Relaxed structures: SrHfSbBi

Films of SrHfSbBi with (11-20) faces were cut to different thicknesses. Each has the bulk's composition, and bare surfaces. The in-plane lattice was held at the bulk's, and all atoms relaxed.

The (11-20) surface of SrHfSbBi (R3m), 4.3 Å film, relaxed in PBEsol (VASP):
8
Lattice="7.9869 0 0 -2.2655 7.0107 0 0 0 15.1269" pbc="T T F"
Bi 2.037 6.637 6.173
Sb 6.551 3.829 6.335
Sr 1.409 1.836 6.435
Hf 4.306 5.224 7.346
Hf 5.439 1.719 7.781
Sr 0.276 5.342 8.692
Sb 7.684 0.324 8.792
Bi 3.17 3.132 8.954

The (11-20) surface of SrHfSbBi (R3m), 6.4 Å film, relaxed in PBEsol (VASP):
12
Lattice="7.9869 0 0 -2.2655 7.0107 0 0 0 17.2537" pbc="T T F"
Sr 1.299 1.737 6.125
Bi 4.574 0.152 6.236
Sb 6.343 3.417 6.35
Hf 4.313 5.24 7.178
Sb 0.008 0.232 8.627
Hf 5.514 1.781 8.627
Bi 2.836 3.171 8.627
Sr 0.305 5.273 8.627
Hf 4.313 5.24 10.075
Sb 6.343 3.417 10.904
Bi 4.574 0.152 11.018
Sr 1.299 1.737 11.129

The (11-20) surface of SrHfSbBi (R3m), 8.5 Å film, relaxed in PBEsol (VASP):
16
Lattice="7.9869 0 0 -2.2655 7.0107 0 0 0 19.3806" pbc="T T F"
Bi 2.236 6.988 6.184
Sb 6.364 3.541 6.278
Sr 1.366 1.737 6.456
Hf 4.319 5.266 7.103
Sr 0.274 5.26 8.328
Hf 5.482 1.78 8.365
Sb 7.8 0.029 8.837
Bi 3.03 3.444 8.822
Sb 6.668 3.534 10.543
Bi 1.898 6.949 10.558
Hf 4.35 5.285 11.015
Sr 1.407 1.754 11.053
Hf 5.452 1.76 12.278
Sr 0.234 5.242 12.925
Sb 7.497 0.036 13.103
Bi 3.369 3.482 13.196
